Relaxed structures: FeRh

In FeRh, every Fe atom was replaced by Al, Mn or Y. Each began in the structure of FeRh, and the atoms and the lattice relaxed within its symmetry.

FeRh (Pm-3m), spin-polarized, relaxed in optB88-vdW (VASP):
{"group": "Pm-3m", "cell": {"a": 3.0}, "sites": [["Fe", "1a", 0, 0, 0], ["Rh", "1b", 0.5, 0.5, 0.5]]}

FeRh (Pm-3m), spin-polarized, relaxed in SCAN (VASP):
{"group": "Pm-3m", "cell": {"a": 2.973}, "sites": [["Fe", "1a", 0, 0, 0], ["Rh", "1b", 0.5, 0.5, 0.5]]}

AlRh (Pm-3m), relaxed in PBEsol (GPAW):
{"group": "Pm-3m", "cell": {"a": 2.982}, "sites": [["Al", "1a", 0, 0, 0], ["Rh", "1b", 0.5, 0.5, 0.5]]}

MnRh (Pm-3m), spin-polarized, relaxed in SCAN (VASP):
{"group": "Pm-3m", "cell": {"a": 3.01}, "sites": [["Mn", "1a", 0, 0, 0], ["Rh", "1b", 0.5, 0.5, 0.5]]}

YRh (Pm-3m), relaxed in optB88-vdW (VASP):
{"group": "Pm-3m", "cell": {"a": 3.422}, "sites": [["Rh", "1b", 0.5, 0.5, 0.5], ["Y", "1a", 0, 0, 0]]}

YRh (Pm-3m), relaxed in SCAN (VASP):
{"group": "Pm-3m", "cell": {"a": 3.407}, "sites": [["Rh", "1b", 0.5, 0.5, 0.5], ["Y", "1a", 0, 0, 0]]}

AlRh (Pm-3m), held on the lattice of FeRh, relaxed in PBEsol (GPAW):
{"group": "Pm-3m", "cell": {"a": 2.974}, "sites": [["Al", "1a", 0, 0, 0], ["Rh", "1b", 0.5, 0.5, 0.5]]}

AlRh (Pm-3m), held on the lattice of FeRh, relaxed in SCAN (VASP):
{"group": "Pm-3m", "cell": {"a": 2.974}, "sites": [["Al", "1a", 0, 0, 0], ["Rh", "1b", 0.5, 0.5, 0.5]]}
